Orthorhombic CaSnPb3S5 from first principles

CaSnPb3S5 was derived from CaPb4S5 (Immm) by replacing 25% of the Pb by Sn in an ordered pattern.

How was it computed?
The geometry is from HSE06 (our DFT code, 420 eV cutoff) under symmetry constraints. Values from r2SCAN (our DFT code) and the machine-learned potential PET-MAD-S 1.6 follow a separate relaxation.

Computing times, on virtual CPUs of a shared AMD EPYC server
Method | k-points | One run
HSE06 (our DFT code) | 6×6×6 | 2.3 min on 8 CPUs
r2SCAN (our DFT code) | 6×6×6 | 2.5 min on 1 CPU
r2SCAN+rVV10 (our DFT code) | 6×6×6 | 62 s on 1 CPU
HISS (our DFT code) | 4×4×4 | 88 s on 2 CPUs
PET-MAD-S 1.6 | n/a | under 1 s on 1 CPU
One run is the wall time to compute the 10-atom cell from scratch, at fixed geometry with those k-points, plus any analysis of its bands, orbitals and charges, which differs between methods.

Spin-orbit coupling is left out of the properties listed below, though the crystal holds Pb. The formation energy's elemental references include the S8 molecule.

What does the calculation predict?
Property | Method and value
Band gap (eV) | HSE06 gives 1.03, r2SCAN gives 0.82
Formation energy (eV/atom) | HSE06 gives −0.865, r2SCAN gives −0.979, PET-MAD-S 1.6 gives −0.989
Volume per atom (Å³) | HSE06 gives 25.63, r2SCAN gives 25.68, PET-MAD-S 1.6 gives 25.81
Harmonic-mean electron mass (m_e) | r2SCAN gives 0.276

In HSE06 the gap is indirect. PBEsol in our DFT code disagrees on the band gap, giving 0.44 eV. Local-orbital PBEsol in the program SIESTA disagrees on the band gap, giving 0.53 eV.

What is known of its stability?
At 0 K, PBEsol in our DFT code finds it unstable, with imaginary vibration at the zone centre (down to 43i cm⁻¹).

Where are the atoms?
data_CaSnPb3S5
_symmetry_space_group_name_H-M 'Imm2'
_symmetry_Int_Tables_number 44
_cell_length_a 4.16
_cell_length_b 5.894
_cell_length_c 20.908
_cell_angle_alpha 90
_cell_angle_beta 90
_cell_angle_gamma 90
loop_
_atom_site_label
_atom_site_fract_x
_atom_site_fract_y
_atom_site_fract_z
S1 0 0.5 0.0011
S2 0 0.5 0.4045
S3 0.5 0 0.0935
S4 0 0.5 0.2056
S5 0.5 0 0.2986
Ca1 0 0 0.9989
Sn1 0 0 0.8001
Pb1 0 0 0.199
Pb2 0 0 0.5987
Pb3 0 0 0.3999